Relaxed structures: In7GaSe4S4

In In7GaSe4S4, one Se atom in 8 (site 1 of 4) was replaced by Br, Sb or Te. All runs used one cell of 32 atoms, in which the atoms and the lattice relaxed.

In7GaSe4S4 (P1), relaxed in r2SCAN+D3(BJ):
32
Lattice="0.0011 7.8048 -0.0009 1.2852 3.9033 -6.652 -17.0161 1.9488 0.1299" pbc="T T T"
In -0.33 5.873 -5.743
In -0.329 9.775 -5.743
In -8.898 5.834 -5.26
In -8.898 9.737 -5.26
In -14.604 7.821 -5.115
In -14.603 11.724 -5.115
S -1.672 3.922 -4.865
S -1.671 7.825 -4.865
In -6.19 5.838 -4.722
In -6.19 9.741 -4.722
Se -10.368 3.883 -4.332
Se -10.367 7.785 -4.333
Se -13.516 5.87 -3.741
Se -13.516 9.772 -3.742
Se -5.183 3.886 -3.26
Se -5.183 7.789 -3.26
In -0.941 3.921 -2.449
In -0.94 7.823 -2.449
In -9.386 3.881 -1.878
In -9.385 7.783 -1.878
In -15.23 5.87 -1.755
In -15.229 9.772 -1.755
Se -2.462 1.97 -1.575
Se -2.461 5.872 -1.575
Ga -6.789 3.882 -1.381
Ga -6.788 7.785 -1.382
S -10.77 1.929 -1.043
S -10.769 5.832 -1.043
S -14.32 3.919 -0.438
S -14.319 7.821 -0.439
S -6.043 1.931 -0.188
S -6.042 5.833 -0.189

In7GaSe4S4 (P1), relaxed in r2SCAN+D4:
32
Lattice="0.0007 7.8152 -0.0006 1.2879 3.9083 -6.6602 -17.1286 1.9523 0.1157" pbc="T T T"
In -0.331 5.878 -5.746
In -0.33 9.786 -5.747
In -8.952 5.843 -5.275
In -8.952 9.751 -5.275
In -14.714 7.83 -5.133
In -14.714 11.738 -5.133
S -1.671 3.925 -4.866
S -1.67 7.832 -4.867
In -6.241 5.849 -4.736
In -6.241 9.757 -4.736
Se -10.423 3.89 -4.349
Se -10.423 7.797 -4.349
Se -13.627 5.876 -3.758
Se -13.626 9.784 -3.758
Se -5.233 3.894 -3.274
Se -5.233 7.802 -3.274
In -0.945 3.924 -2.447
In -0.945 7.831 -2.448
In -9.44 3.888 -1.892
In -9.44 7.796 -1.893
In -15.342 5.876 -1.77
In -15.342 9.784 -1.77
Se -2.466 1.97 -1.572
Se -2.466 5.878 -1.572
Ga -6.841 3.891 -1.395
Ga -6.841 7.798 -1.395
S -10.82 1.934 -1.053
S -10.82 5.842 -1.053
S -14.435 3.923 -0.452
S -14.435 7.83 -0.452
S -6.1 1.937 -0.2
S -6.099 5.844 -0.2

Br substituting for Se (site 1 of 4) in In7GaSe4S4 (P1), 1 in 8, spin-polarized, relaxed in r2SCAN+D3(BJ):
32
Lattice="-0.0035 7.8201 -0.0007 1.2949 3.9101 -6.6727 -16.9876 1.9612 0.1656" pbc="T T T"
In -0.366 9.784 -5.762
In -0.303 5.871 -5.447
In -8.879 5.86 -5.262
In -8.892 9.772 -5.266
In -14.522 7.828 -5.13
In -14.605 11.742 -5.106
S -1.769 3.881 -4.917
S -1.764 7.862 -4.909
In -6.168 5.863 -4.722
In -6.184 9.773 -4.728
Se -10.35 3.907 -4.331
Se -10.349 7.813 -4.329
Se -13.492 5.864 -3.737
Se -13.495 9.797 -3.741
Se -5.186 3.9 -3.25
Se -5.187 7.825 -3.251
In -0.836 4.172 -2.587
In -0.849 7.603 -2.57
In -9.383 3.903 -1.867
In -9.381 7.816 -1.864
In -15.157 5.855 -1.716
In -15.159 9.795 -1.72
Se -2.55 5.878 -1.557
Br -2.333 1.975 -1.532
Ga -6.784 3.904 -1.361
Ga -6.783 7.818 -1.36
S -10.765 1.948 -1.027
S -10.768 5.86 -1.032
S -14.22 3.914 -0.409
S -14.313 7.828 -0.396
S -6.031 1.952 -0.173
S -6.041 5.86 -0.173

Br substituting for Se (site 1 of 4) in In7GaSe4S4 (P1), 1 in 8, spin-polarized, relaxed in rVV10:
32
Lattice="-0.0356 7.9786 -0.0096 1.3161 3.9917 -6.83 -17.0083 2.0704 0.2596" pbc="T T T"
In -0.375 9.979 -5.898
In -0.318 6.025 -5.706
In -8.919 6.028 -5.363
In -8.934 10.013 -5.371
In -14.497 8.018 -5.154
In -14.583 11.99 -5.151
S -1.705 3.995 -4.961
S -1.741 8.004 -4.958
In -6.164 6.039 -4.824
In -6.174 10.022 -4.832
Se -10.42 8.013 -4.406
Se -10.429 12.003 -4.408
Se -13.39 10.024 -3.783
Se -13.448 6.016 -3.737
Se -5.159 4.048 -3.314
Se -5.165 8.034 -3.313
In -0.88 4.135 -2.528
In -0.935 8.049 -2.49
In -9.433 4.026 -1.873
In -9.455 8.013 -1.88
In -15.116 5.992 -1.652
In -15.127 9.898 -1.736
Se -2.524 6.035 -1.619
Br -2.696 2.167 -1.495
Ga -6.783 4.037 -1.366
Ga -6.801 8.022 -1.375
S -10.855 6.012 -1.025
S -10.87 10.004 -1.028
S -14.259 3.965 -0.356
S -14.231 7.967 -0.279
S -6.017 6.032 -0.153
S -6.018 2.044 -0.148

Br substituting for Se (site 1 of 4) in In7GaSe4S4 (P1), 1 in 8, spin-polarized, relaxed in r2SCAN+D4:
32
Lattice="-0.0064 7.8317 -0.0008 1.2974 3.9154 -6.6812 -17.0794 1.9703 0.1582" pbc="T T T"
In -0.371 9.797 -5.767
In -0.3 5.878 -5.437
In -8.925 5.874 -5.273
In -8.937 9.791 -5.277
In -14.608 7.838 -5.145
In -14.698 11.76 -5.118
S -1.77 3.883 -4.92
S -1.763 7.872 -4.908
In -6.21 5.877 -4.732
In -6.225 9.793 -4.738
Se -10.396 3.916 -4.344
Se -10.397 7.83 -4.342
Se -13.585 9.813 -3.753
Se -13.578 5.871 -3.75
Se -5.226 3.912 -3.26
Se -5.228 7.842 -3.26
In -0.836 4.183 -2.591
In -0.863 7.632 -2.561
In -9.428 3.914 -1.877
In -9.428 7.832 -1.876
In -15.247 5.863 -1.728
In -15.256 9.804 -1.734
Se -2.553 5.887 -1.559
Br -2.34 1.984 -1.524
Ga -6.828 3.916 -1.37
Ga -6.829 7.836 -1.369
S -10.805 1.956 -1.034
S -10.81 5.873 -1.039
S -14.315 3.915 -0.422
S -14.412 7.84 -0.404
S -6.079 1.961 -0.18
S -6.09 5.875 -0.18

Sb substituting for Se (site 1 of 4) in In7GaSe4S4 (P1), 1 in 8, relaxed in r2SCAN+D3(BJ):
32
Lattice="-0.0018 7.7503 0.0035 1.292 3.872 -6.7391 -17.1031 1.9424 0.1392" pbc="T T T"
In -0.284 5.802 -5.82
In -0.269 9.677 -5.779
In -8.999 5.824 -5.378
In -8.96 9.697 -5.365
In -14.652 7.744 -5.136
In -14.625 11.622 -5.149
S -1.574 3.858 -4.847
In -6.294 5.821 -4.832
S -1.571 7.746 -4.841
In -6.247 9.695 -4.825
Se -10.438 3.875 -4.41
Se -10.441 7.767 -4.409
Se -13.539 5.805 -3.745
Se -13.546 9.684 -3.742
Se -5.268 3.898 -3.343
Se -5.268 7.741 -3.34
In -0.859 3.781 -2.439
In -0.866 7.834 -2.431
In -9.473 3.888 -1.948
In -9.475 7.755 -1.946
In -15.234 5.811 -1.73
In -15.241 9.685 -1.727
Sb -2.802 1.936 -1.562
Se -2.377 5.804 -1.549
Ga -6.877 3.893 -1.45
Ga -6.878 7.747 -1.448
S -10.846 1.946 -1.083
S -10.846 5.82 -1.065
S -14.347 3.872 -0.376
S -14.332 7.748 -0.384
S -6.173 1.944 -0.233
S -6.123 5.819 -0.232

Sb substituting for Se (site 1 of 4) in In7GaSe4S4 (P1), 1 in 8, relaxed in rVV10:
32
Lattice="0.0108 7.9981 0.0097 1.3143 3.9925 -6.8705 -16.8372 1.9768 0.2344" pbc="T T T"
In -0.331 5.989 -5.934
In -0.299 9.99 -5.886
In -8.848 5.997 -5.433
In -8.803 9.992 -5.411
In -14.374 7.962 -5.155
In -14.337 11.967 -5.16
S -1.601 3.987 -4.933
In -6.087 5.987 -4.878
S -1.585 7.995 -4.921
In -6.039 9.984 -4.868
Se -10.303 8 -4.447
Se -10.292 11.984 -4.439
Se -13.239 5.962 -3.747
Se -13.245 9.96 -3.741
Se -5.063 3.995 -3.365
Se -5.058 7.969 -3.358
In -0.899 3.927 -2.465
In -0.902 8.069 -2.449
In -9.351 3.996 -1.923
In -9.35 7.985 -1.92
In -14.954 5.982 -1.67
In -14.954 9.964 -1.66
Sb -2.784 2.006 -1.611
Se -2.391 5.995 -1.576
Ga -6.703 3.999 -1.421
Ga -6.7 7.966 -1.417
S -10.732 1.993 -1.053
S -10.724 5.989 -1.027
S -14.066 3.97 -0.308
S -14.029 7.97 -0.301
S -5.984 1.979 -0.2
S -5.923 5.98 -0.186

Sb substituting for Se (site 1 of 4) in In7GaSe4S4 (P1), 1 in 8, relaxed in r2SCAN+D4:
32
Lattice="-0.0005 7.7589 0.0026 1.293 3.8773 -6.7486 -17.2082 1.9416 0.1199" pbc="T T T"
In -0.283 5.813 -5.829
In -0.261 9.693 -5.787
In -9.055 5.825 -5.395
In -9.018 9.702 -5.383
In -14.752 7.754 -5.161
In -14.72 11.636 -5.175
S -1.567 3.866 -4.851
In -6.346 5.823 -4.847
S -1.565 7.76 -4.848
In -6.3 9.702 -4.841
Se -10.497 3.875 -4.428
Se -10.5 7.77 -4.427
Se -13.639 5.814 -3.768
Se -13.644 9.696 -3.766
Se -5.318 3.896 -3.358
Se -5.318 7.747 -3.356
In -0.859 3.787 -2.44
In -0.864 7.845 -2.436
In -9.527 3.888 -1.964
In -9.528 7.759 -1.963
In -15.337 5.818 -1.751
In -15.341 9.697 -1.749
Sb -2.809 1.939 -1.563
Ga -6.929 3.892 -1.463
Se -2.38 5.814 -1.549
Ga -6.93 7.753 -1.462
S -10.897 1.943 -1.094
S -10.897 5.822 -1.078
S -14.45 3.877 -0.396
S -14.434 7.758 -0.406
S -6.227 1.942 -0.244
S -6.181 5.822 -0.245

Te substituting for Se (site 1 of 4) in In7GaSe4S4 (P1), 1 in 8, relaxed in r2SCAN+D3(BJ):
32
Lattice="-0.0004 7.8385 0 1.2697 3.9192 -6.6812 -17.1814 1.9606 0.0641" pbc="T T T"
In -0.28 5.884 -5.697
In -0.295 9.804 -5.733
In -9.05 5.875 -5.349
In -9.027 9.792 -5.343
In -14.719 7.845 -5.167
In -14.732 11.765 -5.179
S -1.613 3.925 -4.832
In -6.344 5.876 -4.817
S -1.612 7.844 -4.833
In -6.313 9.793 -4.812
Se -10.494 3.908 -4.41
Se -10.498 7.838 -4.41
Se -13.64 5.88 -3.8
Se -13.642 9.811 -3.8
Se -5.322 3.927 -3.355
Se -5.32 7.821 -3.354
In -0.881 3.942 -2.422
In -0.883 7.828 -2.422
In -9.52 3.917 -1.95
In -9.52 7.829 -1.951
In -15.337 5.89 -1.794
In -15.339 9.801 -1.795
Te -2.652 1.967 -1.572
Ga -6.921 3.92 -1.462
Se -2.406 5.885 -1.541
Ga -6.921 7.826 -1.463
S -10.888 1.953 -1.109
S -10.89 5.873 -1.099
S -14.439 3.926 -0.481
S -14.429 7.846 -0.477
S -6.197 1.953 -0.268
S -6.166 5.873 -0.267

Te substituting for Se (site 1 of 4) in In7GaSe4S4 (P1), 1 in 8, relaxed in rVV10:
32
Lattice="-0.0006 8.002 -0.0001 1.2976 4.001 -6.8222 -17.0505 2.0019 0.1623" pbc="T T T"
In -0.311 10.012 -5.856
In -0.291 6.009 -5.813
In -8.986 5.997 -5.419
In -8.948 9.996 -5.409
In -14.552 8.011 -5.181
In -14.569 12.014 -5.197
S -1.643 4.011 -4.928
In -6.235 5.996 -4.883
S -1.642 8.01 -4.929
In -6.188 9.993 -4.875
Se -10.452 8.003 -4.454
Se -10.449 11.988 -4.453
Se -13.445 6.004 -3.79
Se -13.45 10.02 -3.79
Se -5.196 4.011 -3.385
Se -5.191 7.974 -3.383
In -0.889 4.029 -2.473
In -0.893 7.992 -2.472
In -9.475 3.997 -1.935
In -9.475 7.99 -1.937
In -15.167 6.017 -1.734
In -15.172 10.007 -1.735
Te -2.684 2.012 -1.602
Se -2.455 6.01 -1.578
Ga -6.825 4 -1.44
Ga -6.825 7.983 -1.441
S -10.866 5.993 -1.067
S -10.867 9.993 -1.082
S -14.267 4.011 -0.392
S -14.254 8.014 -0.387
S -6.083 1.989 -0.221
S -6.04 5.991 -0.223

Te substituting for Se (site 1 of 4) in In7GaSe4S4 (P1), 1 in 8, relaxed in r2SCAN+D4:
32
Lattice="-0.001 7.8495 -0.0002 1.2702 3.9248 -6.6899 -17.2964 1.9647 0.0444" pbc="T T T"
In -0.28 5.894 -5.703
In -0.291 9.819 -5.735
In -9.108 5.883 -5.367
In -9.088 9.807 -5.362
In -14.831 7.859 -5.191
In -14.841 11.784 -5.201
S -1.608 3.932 -4.834
In -6.398 5.882 -4.835
S -1.608 7.856 -4.835
In -6.372 9.804 -4.83
Se -10.556 3.915 -4.429
Se -10.558 7.849 -4.429
Se -13.751 5.892 -3.821
Se -13.754 9.826 -3.821
Se -5.377 3.929 -3.373
Se -5.375 7.831 -3.371
In -0.885 3.947 -2.421
In -0.887 7.841 -2.421
In -9.579 3.922 -1.968
In -9.58 7.841 -1.969
In -15.452 5.9 -1.814
In -15.454 9.818 -1.814
Te -2.658 1.97 -1.571
Ga -6.979 3.924 -1.48
Se -2.406 5.894 -1.537
Ga -6.979 7.836 -1.481
S -10.943 1.956 -1.121
S -10.946 5.881 -1.113
S -14.553 3.934 -0.499
S -14.545 7.86 -0.497
S -6.256 1.955 -0.284
S -6.229 5.88 -0.283
